Relaxed structures: Ni2Si

A uniaxial stress strained Ni2Si along [001]. Positive strain is tensile. The atoms and the rest of the lattice relaxed, so that the only stress is the imposed one.

Ni2Si (Pnma), -0.5% uniaxial strain along [001], relaxed in PBEsol (VASP):
{"group": "Pnma", "cell": {"a": 4.925, "b": 3.705, "c": 6.973}, "sites": [["Ni", "4c", 0.0414, 0.75, 0.7922], ["Ni", "4c", 0.1718, 0.75, 0.4394], ["Si", "4c", 0.2091, 0.75, 0.1127]]}

Ni2Si (Pnma), +0.5% uniaxial strain along [001], relaxed in PBEsol (VASP):
{"group": "Pnma", "cell": {"a": 4.904, "b": 3.695, "c": 7.043}, "sites": [["Ni", "4c", 0.0434, 0.75, 0.7919], ["Ni", "4c", 0.172, 0.75, 0.44], ["Si", "4c", 0.2075, 0.75, 0.1138]]}

Ni2Si (Pnma), +1% uniaxial strain along [001], relaxed in PBEsol (VASP):
{"group": "Pnma", "cell": {"a": 4.893, "b": 3.691, "c": 7.078}, "sites": [["Ni", "4c", 0.0444, 0.75, 0.7918], ["Ni", "4c", 0.1722, 0.75, 0.4404], ["Si", "4c", 0.2068, 0.75, 0.1143]]}

Ni2Si (Pnma), +1% uniaxial strain along [001], other dimensions held, relaxed in PBEsol (VASP):
{"group": "Pnma", "cell": {"a": 4.915, "b": 3.7, "c": 7.078}, "sites": [["Ni", "4c", 0.0437, 0.75, 0.7925], ["Ni", "4c", 0.1719, 0.75, 0.4404], ["Si", "4c", 0.208, 0.75, 0.1144]]}
